Relaxed structures: InGaAlP3

Films of InGaAlP3 with (010) faces were cut to different thicknesses. Each has the bulk's composition, and bare surfaces. Indices refer to the conventional cell of the ordered crystal (Cm). The in-plane lattice was held at the bulk's, and all atoms relaxed.

The (010) surface of InGaAlP3 (Cm), 4.0 Å film, relaxed in PBE (VASP):
12
Lattice="11.9799 0.0004 0 -0.0024 5.6602 0 0 0 14.9948" pbc="T T F"
P 4.128 1.558 6.293
P 11.848 1.555 6.272
P 7.98 1.785 6.335
In 1.992 2.594 7.186
Al 5.985 2.621 7.242
Ga 9.991 2.625 7.221
In 7.981 5.424 7.809
Ga 4 5.455 7.774
Al 11.974 5.451 7.753
P 5.856 4.385 8.723
P 10.117 4.388 8.702
P 1.989 4.615 8.66

The (010) surface of InGaAlP3 (Cm), 6.0 Å film, relaxed in PBE (VASP):
18
Lattice="11.9799 0.0004 0 -0.0024 5.6602 0 0 0 16.9897" pbc="T T F"
P 7.981 1.557 6.222
P 4.136 1.336 6.324
P 11.844 1.333 6.34
In 2.001 2.634 6.791
Al 6.01 2.619 6.885
Ga 9.959 2.615 6.877
Ga 4.019 0.245 8.495
In 7.983 0.229 8.495
Al 11.951 0.235 8.495
P 5.896 4.359 8.495
P 10.072 4.369 8.495
P 1.992 4.588 8.495
Al 6.01 2.619 10.105
Ga 9.959 2.615 10.112
In 2.001 2.634 10.198
P 11.844 1.333 10.649
P 4.136 1.336 10.666
P 7.981 1.557 10.768

The (010) surface of InGaAlP3 (Cm), 8.0 Å film, relaxed in PBE (VASP):
24
Lattice="11.9799 0.0004 0 -0.0024 5.6602 0 0 0 18.9845" pbc="T T F"
P 7.981 1.576 6.226
P 4.147 1.322 6.316
P 11.831 1.331 6.31
In 2.001 2.556 6.89
Al 6.006 2.564 7.004
Ga 9.963 2.576 6.982
Ga 4.021 0.133 8.382
In 7.985 0.141 8.371
Al 11.952 0.141 8.364
P 1.987 4.526 8.486
P 5.894 4.295 8.584
P 10.081 4.312 8.564
P 4.092 1.482 10.421
P 11.885 1.466 10.401
P 7.978 1.696 10.498
In 1.994 2.971 10.614
Al 5.96 2.971 10.621
Ga 10.01 2.963 10.603
Al 0.015 5.394 11.98
Ga 3.972 5.406 12.003
In 7.99 5.386 12.095
P 5.84 4.161 12.674
P 10.136 4.153 12.668
P 1.99 4.406 12.758
